Relaxed structures: Al3AsP2

In Al3AsP2, one P atom in 18 (site 1 of 2) was replaced by Sn or Te. All runs used one cell of 54 atoms, in which the atoms and the lattice relaxed.

Sn substituting for P (site 1 of 2) in Al3AsP2 (P3m1), 1 in 18, relaxed in r2SCAN (VASP):
{"group": "R3m", "cell": {"a": 11.839, "c": 28.781}, "sites": [["Al", "3a", 0, 0, 0.333], ["Al", "3a", 0, 0, 0.6669], ["Al", "3a", 0, 0, 0.9937], ["Al", "9b", 0.1106, 0.5553, 0.8904], ["Al", "9b", 0.1109, 0.2218, 0.8912], ["Al", "9b", 0.1111, 0.5555, 0.2242], ["Al", "9b", 0.2125, 0.425, 0.776], ["Al", "9b", 0.2219, 0.1109, 0.4422], ["Al", "9b", 0.2222, 0.1111, 0.7757], ["Al", "18c", 0.0018, 0.3342, 0.3333], ["As", "9b", 0.2213, 0.4427, 0.8617], ["As", "9b", 0.2218, 0.1109, 0.5275], ["As", "9b", 0.2219, 0.111, 0.8613], ["P", "3a", 0, 0, 0.4156], ["P", "3a", 0, 0, 0.7495], ["P", "9b", 0.1086, 0.5543, 0.6403], ["P", "9b", 0.1109, 0.2217, 0.64], ["P", "9b", 0.111, 0.222, 0.3062], ["P", "18c", 0.0004, 0.3386, 0.0824], ["Sn", "3a", 0, 0, 0.0867]]}

Sn substituting for P (site 1 of 2) in Al3AsP2 (P3m1), 1 in 18, relaxed in PBEsol (VASP):
{"group": "R3m", "cell": {"a": 11.842, "c": 28.764}, "sites": [["Al", "3a", 0, 0, 0.3329], ["Al", "3a", 0, 0, 0.6669], ["Al", "3a", 0, 0, 0.9941], ["Al", "9b", 0.1106, 0.5553, 0.8903], ["Al", "9b", 0.1109, 0.2219, 0.8915], ["Al", "9b", 0.111, 0.5555, 0.2243], ["Al", "9b", 0.2123, 0.4246, 0.7757], ["Al", "9b", 0.2218, 0.1109, 0.4421], ["Al", "9b", 0.2221, 0.111, 0.7757], ["Al", "18c", 0.002, 0.3342, 0.3333], ["As", "9b", 0.2213, 0.4426, 0.8614], ["As", "9b", 0.2217, 0.1108, 0.5275], ["As", "9b", 0.2218, 0.1109, 0.8614], ["P", "3a", 0, 0, 0.4155], ["P", "3a", 0, 0, 0.7496], ["P", "9b", 0.1086, 0.5543, 0.6407], ["P", "9b", 0.1108, 0.2217, 0.6402], ["P", "9b", 0.1109, 0.2219, 0.3062], ["P", "18c", 0.0006, 0.3389, 0.0823], ["Sn", "3a", 0, 0, 0.0871]]}

Te substituting for P (site 1 of 2) in Al3AsP2 (P3m1), 1 in 18, spin-polarized, relaxed in r2SCAN (VASP):
{"group": "R3m", "cell": {"a": 11.794, "c": 28.874}, "sites": [["Al", "3a", 0, 0, 0.3333], ["Al", "3a", 0, 0, 0.6666], ["Al", "3a", 0, 0, 0.9909], ["Al", "9b", 0.1091, 0.5546, 0.8913], ["Al", "9b", 0.1107, 0.2213, 0.891], ["Al", "9b", 0.1111, 0.2222, 0.5577], ["Al", "9b", 0.2094, 0.4188, 0.7788], ["Al", "9b", 0.2211, 0.1106, 0.4426], ["Al", "9b", 0.2215, 0.1107, 0.7757], ["Al", "18c", 0.0012, 0.3343, 0.333], ["As", "9b", 0.2215, 0.1108, 0.5275], ["As", "9b", 0.222, 0.4439, 0.8623], ["As", "9b", 0.2221, 0.4442, 0.5275], ["P", "3a", 0, 0, 0.4156], ["P", "3a", 0, 0, 0.7489], ["P", "9b", 0.1083, 0.5542, 0.6396], ["P", "9b", 0.1109, 0.2218, 0.6399], ["P", "9b", 0.1111, 0.2222, 0.3067], ["P", "18c", 0.0012, 0.3369, 0.0821], ["Te", "3a", 0, 0, 0.0828]]}

Te substituting for P (site 1 of 2) in Al3AsP2 (P3m1), 1 in 18, spin-polarized, relaxed in PBEsol (VASP):
{"group": "R3m", "cell": {"a": 11.794, "c": 28.874}, "sites": [["Al", "3a", 0, 0, 0.3242], ["Al", "3a", 0, 0, 0.6666], ["Al", "3a", 0, 0, 0.9999], ["Al", "9b", 0.1089, 0.5544, 0.2247], ["Al", "9b", 0.1107, 0.2213, 0.2245], ["Al", "9b", 0.1111, 0.5555, 0.5579], ["Al", "9b", 0.2092, 0.4184, 0.1121], ["Al", "9b", 0.2211, 0.1105, 0.7758], ["Al", "9b", 0.2215, 0.1107, 0.1089], ["Al", "18c", 0.0013, 0.3343, 0.6663], ["As", "9b", 0.2213, 0.1107, 0.8608], ["As", "9b", 0.222, 0.4441, 0.1956], ["As", "9b", 0.2221, 0.4442, 0.8608], ["P", "3a", 0, 0, 0.0822], ["P", "3a", 0, 0, 0.7489], ["P", "9b", 0.1081, 0.554, 0.9731], ["P", "9b", 0.1109, 0.2218, 0.9733], ["P", "9b", 0.1111, 0.2221, 0.6401], ["P", "18c", 0.0015, 0.3372, 0.4153], ["Te", "3a", 0, 0, 0.4162]]}
